Relaxed structures: TiMoS2Se2

A uniaxial stress strained TiMoS2Se2 along [11-20]. Positive strain is tensile. The atoms and the rest of the lattice relaxed, so that the only stress is the imposed one.

TiMoS2Se2 (P3m1), relaxed in HSE06+D3(BJ) (our DFT code):
{"group": "P3m1", "cell": {"a": 3.254, "c": 12.077}, "sites": [["Mo", "1c", "2/3", "1/3", 0.754], ["S", "1a", 0, 0, 0.8774], ["S", "1c", "2/3", "1/3", 0.3769], ["Se", "1a", 0, 0, 0.6166], ["Se", "1c", "2/3", "1/3", 0.1184], ["Ti", "1a", 0, 0, 0.2568]]}

TiMoS2Se2 (P3m1), -1.5% uniaxial strain along [11-20], relaxed in r2SCAN+D3(BJ) (our DFT code):
{"group": "Cm", "cell": {"a": 5.764, "b": 3.264, "c": 12.523, "beta": 90.04}, "sites": [["Mo", "2a", 0.3336, 0, 0.754], ["S", "2a", 0.0016, 0, 0.8734], ["S", "2a", 0.3314, 0, 0.373], ["Se", "2a", 0.0011, 0, 0.6206], ["Se", "2a", 0.3318, 0, 0.1221], ["Ti", "2a", 0.0006, 0, 0.2569]]}

TiMoS2Se2 (P3m1), -1.5% uniaxial strain along [11-20], relaxed in rVV10 (VASP):
{"group": "Cm", "cell": {"a": 5.854, "b": 3.313, "c": 12.59, "beta": 90.06}, "sites": [["Mo", "2a", 0.3335, 0, 0.7545], ["S", "2a", 0.0015, 0, 0.8748], ["S", "2a", 0.3314, 0, 0.3738], ["Se", "2a", 0.0009, 0, 0.6186], ["Se", "2a", 0.3318, 0, 0.1205], ["Ti", "2a", 0.0009, 0, 0.2578]]}

TiMoS2Se2 (P3m1), -1.5% uniaxial strain along [11-20], relaxed in HSE06+D3(BJ) (our DFT code):
{"group": "Cm", "cell": {"a": 5.66, "b": 3.205, "c": 12.097, "beta": 90.01}, "sites": [["Mo", "2a", 0.3339, 0, 0.754], ["S", "2a", 0.0018, 0, 0.8776], ["S", "2a", 0.3311, 0, 0.3771], ["Se", "2a", 0.0016, 0, 0.6163], ["Se", "2a", 0.3314, 0, 0.1182], ["Ti", "2a", 0.0003, 0, 0.2568]]}

TiMoS2Se2 (P3m1), -1.5% uniaxial strain along [11-20], relaxed in LDA (CP2K):
{"group": "Cm", "cell": {"a": 5.674, "b": 3.212, "c": 12.186, "beta": 90.06}, "sites": [["Mo", "2a", 0.3332, 0, 0.7548], ["S", "2a", 0.0015, 0, 0.8774], ["S", "2a", 0.3315, 0, 0.3757], ["Se", "2a", 0.0008, 0, 0.6166], ["Se", "2a", 0.3316, 0, 0.1183], ["Ti", "2a", 0.0014, 0, 0.2572]]}

TiMoS2Se2 (P3m1), +1.5% uniaxial strain along [11-20], relaxed in r2SCAN+D3(BJ) (our DFT code):
{"group": "Cm", "cell": {"a": 5.711, "b": 3.363, "c": 12.469, "beta": 90.01}, "sites": [["Mo", "2a", 0.1681, 0.5, 0.754], ["S", "2a", 0.0026, 0, 0.8731], ["S", "2a", 0.1636, 0.5, 0.3727], ["Se", "2a", 0.0024, 0, 0.6209], ["Se", "2a", 0.1639, 0.5, 0.1222], ["Ti", "2a", 0.4994, 0.5, 0.2569]]}

TiMoS2Se2 (P3m1), +1.5% uniaxial strain along [11-20], relaxed in rVV10 (VASP):
{"group": "Cm", "cell": {"a": 5.798, "b": 3.414, "c": 12.523, "beta": 90.06}, "sites": [["Mo", "2a", 0.1682, 0.5, 0.7546], ["S", "2a", 0.003, 0, 0.8746], ["S", "2a", 0.1633, 0.5, 0.3736], ["Se", "2a", 0.0023, 0, 0.6188], ["Se", "2a", 0.164, 0.5, 0.1205], ["Ti", "2a", 0.4993, 0.5, 0.2579]]}

TiMoS2Se2 (P3m1), +1.5% uniaxial strain along [11-20], relaxed in HSE06+D3(BJ) (our DFT code):
{"group": "Cm", "cell": {"a": 5.612, "b": 3.302, "c": 12.053, "beta": 90.03}, "sites": [["Mo", "2a", 0.1676, 0.5, 0.754], ["S", "2a", 0.0022, 0, 0.8772], ["S", "2a", 0.1642, 0.5, 0.3767], ["Se", "2a", 0.0019, 0, 0.6168], ["Se", "2a", 0.1643, 0.5, 0.1185], ["Ti", "2a", 0.4997, 0.5, 0.2568]]}

TiMoS2Se2 (P3m1), +1.5% uniaxial strain along [11-20], relaxed in LDA (CP2K):
{"group": "Cm", "cell": {"a": 5.619, "b": 3.309, "c": 12.121, "beta": 90.09}, "sites": [["Mo", "2a", 0.1664, 0.5, 0.7549], ["S", "2a", 0.0015, 0, 0.8771], ["S", "2a", 0.165, 0.5, 0.3755], ["Se", "2a", 0.0006, 0, 0.6168], ["Se", "2a", 0.1652, 0.5, 0.1184], ["Ti", "2a", 0.0013, 0, 0.2573]]}

TiMoS2Se2 (P3m1), +3% uniaxial strain along [11-20], relaxed in r2SCAN+D3(BJ) (our DFT code):
{"group": "Cm", "cell": {"a": 5.683, "b": 3.413, "c": 12.439, "beta": 90.06}, "sites": [["Mo", "2a", 0.1694, 0.5, 0.7541], ["S", "2a", 0.0053, 0, 0.873], ["S", "2a", 0.1605, 0.5, 0.3726], ["Se", "2a", 0.0047, 0, 0.6211], ["Se", "2a", 0.1615, 0.5, 0.1223], ["Ti", "2a", 0.4986, 0.5, 0.257]]}

TiMoS2Se2 (P3m1), +3% uniaxial strain along [11-20], relaxed in rVV10 (VASP):
{"group": "Cm", "cell": {"a": 5.769, "b": 3.465, "c": 12.489, "beta": 90.15}, "sites": [["Mo", "2a", 0.1696, 0.5, 0.7547], ["S", "2a", 0.006, 0, 0.8745], ["S", "2a", 0.1599, 0.5, 0.3735], ["Se", "2a", 0.0045, 0, 0.6189], ["Se", "2a", 0.1616, 0.5, 0.1205], ["Ti", "2a", 0.4984, 0.5, 0.2579]]}

TiMoS2Se2 (P3m1), +3% uniaxial strain along [11-20], relaxed in HSE06+D3(BJ) (our DFT code):
{"group": "Cm", "cell": {"a": 5.586, "b": 3.351, "c": 12.026, "beta": 90.0}, "sites": [["Mo", "2a", 0.169, 0.5, 0.2459], ["S", "2a", 0.0047, 0, 0.123], ["S", "2a", 0.161, 0.5, 0.6234], ["Se", "2a", 0.0046, 0, 0.383], ["Se", "2a", 0.1618, 0.5, 0.8815], ["Ti", "2a", 0.4989, 0.5, 0.7431]]}

TiMoS2Se2 (P3m1), +3% uniaxial strain along [11-20], relaxed in LDA (CP2K):
{"group": "Cm", "cell": {"a": 5.59, "b": 3.358, "c": 12.092, "beta": 90.19}, "sites": [["Mo", "2a", 0.167, 0.5, 0.7549], ["S", "2a", 0.0039, 0, 0.877], ["S", "2a", 0.1626, 0.5, 0.3754], ["Se", "2a", 0.002, 0, 0.617], ["Se", "2a", 0.1629, 0.5, 0.1184], ["Ti", "2a", 0.0015, 0, 0.2574]]}

TiMoS2Se2 (P3m1), +3% uniaxial strain along [11-20], other dimensions held, relaxed in r2SCAN+D3(BJ) (our DFT code):
{"group": "Cm", "cell": {"a": 5.74, "b": 3.413, "c": 12.501, "beta": 90.0}, "sites": [["Mo", "2a", 0.1681, 0.5, 0.754], ["S", "2a", 0.0031, 0, 0.8721], ["S", "2a", 0.1626, 0.5, 0.3718], ["Se", "2a", 0.003, 0, 0.622], ["Se", "2a", 0.1637, 0.5, 0.1231], ["Ti", "2a", 0.4995, 0.5, 0.257]]}

TiMoS2Se2 (P3m1), +3% uniaxial strain along [11-20], other dimensions held, relaxed in rVV10 (VASP):
{"group": "Cm", "cell": {"a": 5.826, "b": 3.465, "c": 12.556, "beta": 90.0}, "sites": [["Mo", "2a", 0.1678, 0.5, 0.7546], ["S", "2a", 0.0029, 0, 0.8735], ["S", "2a", 0.1623, 0.5, 0.3727], ["Se", "2a", 0.0028, 0, 0.6198], ["Se", "2a", 0.1644, 0.5, 0.1214], ["Ti", "2a", 0.4998, 0.5, 0.258]]}

TiMoS2Se2 (P3m1), +3% uniaxial strain along [11-20], other dimensions held, relaxed in HSE06+D3(BJ) (our DFT code):
{"group": "Cm", "cell": {"a": 5.635, "b": 3.351, "c": 12.089, "beta": 90.0}, "sites": [["Mo", "2a", 0.1686, 0.5, 0.754], ["S", "2a", 0.0037, 0, 0.8761], ["S", "2a", 0.1623, 0.5, 0.3758], ["Se", "2a", 0.0036, 0, 0.6179], ["Se", "2a", 0.1628, 0.5, 0.1194], ["Ti", "2a", 0.499, 0.5, 0.2569]]}

TiMoS2Se2 (P3m1), +3% uniaxial strain along [11-20], other dimensions held, relaxed in LDA (CP2K):
{"group": "Cm", "cell": {"a": 5.647, "b": 3.358, "c": 12.146, "beta": 90.0}, "sites": [["Mo", "2a", 0.167, 0.5, 0.7549], ["S", "2a", 0.0023, 0, 0.8761], ["S", "2a", 0.1631, 0.5, 0.3745], ["Se", "2a", 0.0022, 0, 0.6179], ["Se", "2a", 0.1643, 0.5, 0.1192], ["Ti", "2a", 0.0009, 0, 0.2574]]}
